Relaxed structures: Ti3Si4C7

The amount of Ge in Ti3Si4C7 was varied, by putting it in place of one C atom (site 3 of 7) in cells of 56 and 14 atoms. In each cell the atoms and the lattice relaxed.

Ti3Si4C7 (R3m), relaxed in r2SCAN+D3(BJ)-ATM+SOC:
{"group": "R3m", "cell": {"a": 3.157, "c": 55.499}, "sites": [["C", "3a", 0, 0, 0.1559], ["C", "3a", 0, 0, 0.2456], ["C", "3a", 0, 0, 0.3928], ["C", "3a", 0, 0, 0.534], ["C", "3a", 0, 0, 0.6816], ["C", "3a", 0, 0, 0.7777], ["C", "3a", 0, 0, 0.9633], ["Si", "3a", 0, 0, 0.1901], ["Si", "3a", 0, 0, 0.5685], ["Si", "3a", 0, 0, 0.7157], ["Si", "3a", 0, 0, 0.8115], ["Ti", "3a", 0, 0, 0.0002], ["Ti", "3a", 0, 0, 0.283], ["Ti", "3a", 0, 0, 0.4301]]}

Ti3Si4C7 (R3m), relaxed in HSEsol:
{"group": "R3m", "cell": {"a": 3.144, "c": 55.165}, "sites": [["C", "3a", 0, 0, 0.1558], ["C", "3a", 0, 0, 0.2458], ["C", "3a", 0, 0, 0.3928], ["C", "3a", 0, 0, 0.5341], ["C", "3a", 0, 0, 0.6814], ["C", "3a", 0, 0, 0.7774], ["C", "3a", 0, 0, 0.9633], ["Si", "3a", 0, 0, 0.1901], ["Si", "3a", 0, 0, 0.5687], ["Si", "3a", 0, 0, 0.7157], ["Si", "3a", 0, 0, 0.8115], ["Ti", "3a", 0, 0, 0.0002], ["Ti", "3a", 0, 0, 0.2832], ["Ti", "3a", 0, 0, 0.43]]}

Ge substituting for C (site 3 of 7) in Ti3Si4C7 (R3m), 3.57% Ge, relaxed in r2SCAN:
{"group": "R3m", "cell": {"a": 6.381, "c": 56.152}, "sites": [["C", "3a", 0, 0, 0.0342], ["C", "3a", 0, 0, 0.1804], ["C", "3a", 0, 0, 0.2776], ["C", "3a", 0, 0, 0.4617], ["C", "3a", 0, 0, 0.6576], ["C", "3a", 0, 0, 0.7455], ["C", "9b", 0.0006, 0.5003, 0.0345], ["C", "9b", 0.0007, 0.5003, 0.7455], ["C", "9b", 0.0032, 0.5016, 0.1797], ["C", "9b", 0.0211, 0.5106, 0.2794], ["C", "9b", 0.1667, 0.3334, 0.796], ["C", "9b", 0.1671, 0.3342, 0.9898], ["C", "9b", 0.1677, 0.3353, 0.2246], ["Ge", "3a", 0, 0, 0.898], ["Si", "3a", 0, 0, 0.0684], ["Si", "3a", 0, 0, 0.2144], ["Si", "3a", 0, 0, 0.3116], ["Si", "3a", 0, 0, 0.6911], ["Si", "9b", 0.0004, 0.5002, 0.0687], ["Si", "9b", 0.0068, 0.5034, 0.3128], ["Si", "9b", 0.0318, 0.5159, 0.213], ["Si", "9b", 0.167, 0.3339, 0.0238], ["Ti", "3a", 0, 0, 0.4981], ["Ti", "3a", 0, 0, 0.7828], ["Ti", "3a", 0, 0, 0.9403], ["Ti", "9b", 0.001, 0.5005, 0.7825], ["Ti", "9b", 0.1674, 0.3348, 0.8325], ["Ti", "9b", 0.1677, 0.3354, 0.2632]]}

Ge substituting for C (site 3 of 7) in Ti3Si4C7 (R3m), 3.57% Ge, relaxed in PBEsol:
{"group": "R3m", "cell": {"a": 6.352, "c": 56.073}, "sites": [["C", "3a", 0, 0, 0.1577], ["C", "3a", 0, 0, 0.2456], ["C", "3a", 0, 0, 0.5343], ["C", "3a", 0, 0, 0.6802], ["C", "3a", 0, 0, 0.7776], ["C", "3a", 0, 0, 0.9617], ["C", "9b", 0, 0.5, 0.9625], ["C", "9b", 0.0007, 0.5004, 0.2456], ["C", "9b", 0.0008, 0.5004, 0.5346], ["C", "9b", 0.0027, 0.5013, 0.6794], ["C", "9b", 0.0234, 0.5117, 0.7795], ["C", "9b", 0.1671, 0.3341, 0.7246], ["C", "9b", 0.1671, 0.3342, 0.4899], ["Ge", "3a", 0, 0, 0.3988], ["Si", "3a", 0, 0, 0.1913], ["Si", "3a", 0, 0, 0.5686], ["Si", "3a", 0, 0, 0.7143], ["Si", "3a", 0, 0, 0.8116], ["Si", "9b", 0.0005, 0.5003, 0.5689], ["Si", "9b", 0.0069, 0.5035, 0.8129], ["Si", "9b", 0.0328, 0.5164, 0.7126], ["Si", "9b", 0.1669, 0.3339, 0.5239], ["Ti", "3a", 0, 0, 0.2827], ["Ti", "3a", 0, 0, 0.4412], ["Ti", "3a", 0, 0, 0.9978], ["Ti", "9b", 0.001, 0.5005, 0.2825], ["Ti", "9b", 0.1674, 0.3349, 0.7631], ["Ti", "9b", 0.1677, 0.3353, 0.3322]]}

Ge substituting for C (site 3 of 7) in Ti3Si4C7 (R3m), 3.57% Ge, relaxed in r2SCAN+D3(BJ)-ATM+SOC:
{"group": "R3m", "cell": {"a": 6.364, "c": 56.017}, "sites": [["C", "3a", 0, 0, 0.0383], ["C", "3a", 0, 0, 0.2224], ["C", "3a", 0, 0, 0.3196], ["C", "3a", 0, 0, 0.4658], ["C", "3a", 0, 0, 0.7545], ["C", "3a", 0, 0, 0.8424], ["C", "9b", 0, 0.5, 0.0373], ["C", "9b", 0.0009, 0.5004, 0.8435], ["C", "9b", 0.0018, 0.5009, 0.6087], ["C", "9b", 0.167, 0.334, 0.7988], ["C", "9b", 0.167, 0.334, 0.0879], ["C", "9b", 0.1682, 0.3365, 0.6536], ["C", "9b", 0.1774, 0.3549, 0.5539], ["Ge", "3a", 0, 0, 0.6019], ["Si", "3a", 0, 0, 0.1884], ["Si", "3a", 0, 0, 0.2856], ["Si", "3a", 0, 0, 0.4316], ["Si", "3a", 0, 0, 0.8089], ["Si", "9b", 0.0006, 0.5003, 0.8095], ["Si", "9b", 0.1669, 0.3338, 0.7647], ["Si", "9b", 0.1701, 0.3402, 0.5205], ["Si", "9b", 0.1825, 0.3649, 0.6204], ["Ti", "3a", 0, 0, 0.0019], ["Ti", "3a", 0, 0, 0.5596], ["Ti", "3a", 0, 0, 0.7173], ["Ti", "9b", 0.0015, 0.5008, 0.0008], ["Ti", "9b", 0.002, 0.501, 0.5702], ["Ti", "9b", 0.1672, 0.3344, 0.0508]]}

Ge substituting for C (site 3 of 7) in Ti3Si4C7 (R3m), 3.57% Ge, relaxed in HSE06:
{"group": "R3m", "cell": {"a": 6.369, "c": 55.936}, "sites": [["C", "3a", 0, 0, 0.2543], ["C", "3a", 0, 0, 0.3424], ["C", "3a", 0, 0, 0.5383], ["C", "3a", 0, 0, 0.7227], ["C", "3a", 0, 0, 0.8197], ["C", "3a", 0, 0, 0.9658], ["C", "9b", 0, 0.5, 0.5374], ["C", "9b", 0.0009, 0.5004, 0.3436], ["C", "9b", 0.0021, 0.5011, 0.1087], ["C", "9b", 0.167, 0.334, 0.2988], ["C", "9b", 0.167, 0.3341, 0.5877], ["C", "9b", 0.1683, 0.3367, 0.1538], ["C", "9b", 0.1773, 0.3546, 0.0541], ["Ge", "3a", 0, 0, 0.102], ["Si", "3a", 0, 0, 0.3088], ["Si", "3a", 0, 0, 0.6885], ["Si", "3a", 0, 0, 0.7856], ["Si", "3a", 0, 0, 0.9315], ["Si", "9b", 0.0006, 0.5003, 0.3095], ["Si", "9b", 0.1669, 0.3338, 0.2646], ["Si", "9b", 0.1702, 0.3405, 0.0205], ["Si", "9b", 0.1825, 0.365, 0.1203], ["Ti", "3a", 0, 0, 0.0594], ["Ti", "3a", 0, 0, 0.2172], ["Ti", "3a", 0, 0, 0.5019], ["Ti", "9b", 0.0014, 0.5007, 0.5007], ["Ti", "9b", 0.002, 0.501, 0.0702], ["Ti", "9b", 0.1672, 0.3344, 0.5507]]}

Ge substituting for C (site 3 of 7) in Ti3Si4C7 (R3m), 3.57% Ge, relaxed in HSEsol:
{"group": "R3m", "cell": {"a": 6.338, "c": 55.681}, "sites": [["C", "3a", 0, 0, 0.0343], ["C", "3a", 0, 0, 0.1802], ["C", "3a", 0, 0, 0.2773], ["C", "3a", 0, 0, 0.4617], ["C", "3a", 0, 0, 0.6576], ["C", "3a", 0, 0, 0.7458], ["C", "9b", 0, 0.5, 0.4626], ["C", "9b", 0.0007, 0.5004, 0.0346], ["C", "9b", 0.0007, 0.5004, 0.7457], ["C", "9b", 0.0031, 0.5016, 0.1795], ["C", "9b", 0.0218, 0.5109, 0.2792], ["C", "9b", 0.1671, 0.3342, 0.9897], ["C", "9b", 0.1676, 0.3352, 0.2246], ["Ge", "3a", 0, 0, 0.8983], ["Si", "3a", 0, 0, 0.0686], ["Si", "3a", 0, 0, 0.2144], ["Si", "3a", 0, 0, 0.3115], ["Si", "3a", 0, 0, 0.6913], ["Si", "9b", 0.0005, 0.5002, 0.0688], ["Si", "9b", 0.0072, 0.5036, 0.3128], ["Si", "9b", 0.0314, 0.5157, 0.2129], ["Si", "9b", 0.167, 0.3339, 0.0239], ["Ti", "3a", 0, 0, 0.4981], ["Ti", "3a", 0, 0, 0.7829], ["Ti", "3a", 0, 0, 0.9407], ["Ti", "9b", 0.0011, 0.5005, 0.7826], ["Ti", "9b", 0.1674, 0.3349, 0.8325], ["Ti", "9b", 0.1676, 0.3353, 0.263]]}

Ge substituting for C (site 3 of 7) in Ti3Si4C7 (R3m), 14.3% Ge, relaxed in r2SCAN:
14
Lattice="1.6013 2.7736 0 -1.6013 2.7736 0 0 -1.8491 19.864" pbc="T T T"
C 0 3.698 0.35
Si 0 3.698 2.134
Ge 0 1.849 3.718
Ti 0 1.849 6.34
C 0 3.698 7.114
Si 0 3.698 9.005
C 0 0 9.613
Si 0 0 11.515
C 0 1.849 12.102
Si 0 1.849 14.022
C 0 0 14.591
Ti 0 0 16.675
C 0 3.698 17.408
Ti 0 3.698 19.429

Ge substituting for C (site 3 of 7) in Ti3Si4C7 (R3m), 14.3% Ge, relaxed in PBEsol:
14
Lattice="1.5916 2.7568 0 -1.5916 2.7568 0 0 -1.8379 19.8727" pbc="T T T"
C 0 3.676 0.328
Si 0 3.676 2.115
Ge 0 1.838 3.742
Ti 0 1.838 6.349
C 0 3.676 7.127
Si 0 3.676 9.021
C 0 0 9.626
Si 0 0 11.531
C 0 1.838 12.114
Si 0 1.838 14.036
C 0 0 14.6
Ti 0 0 16.673
C 0 3.676 17.404
Ti 0 3.676 19.41

Ge substituting for C (site 3 of 7) in Ti3Si4C7 (R3m), 14.3% Ge, relaxed in r2SCAN+D3(BJ)-ATM+SOC:
14
Lattice="1.5965 2.7653 0 -1.5965 2.7653 0 0 -1.8435 19.8175" pbc="T T T"
C 0 3.687 0.35
Si 0 3.687 2.131
Ge 0 1.844 3.713
Ti 0 1.844 6.323
C 0 3.687 7.097
Si 0 3.687 8.984
C 0 0 9.59
Si 0 0 11.488
C 0 1.844 12.073
Si 0 1.844 13.988
C 0 0 14.555
Ti 0 0 16.634
C 0 3.687 17.367
Ti 0 3.687 19.383

Ge substituting for C (site 3 of 7) in Ti3Si4C7 (R3m), 14.3% Ge, relaxed in HSE06:
14
Lattice="1.596 2.7643 0 -1.596 2.7643 0 0 -1.8429 19.8311" pbc="T T T"
C 0 3.686 0.33
Si 0 3.686 2.114
Ge 0 1.843 3.718
Ti 0 1.843 6.338
C 0 3.686 7.105
Si 0 3.686 8.999
C 0 0 9.603
Si 0 0 11.503
C 0 1.843 12.087
Si 0 1.843 14.001
C 0 0 14.573
Ti 0 0 16.646
C 0 3.686 17.373
Ti 0 3.686 19.387
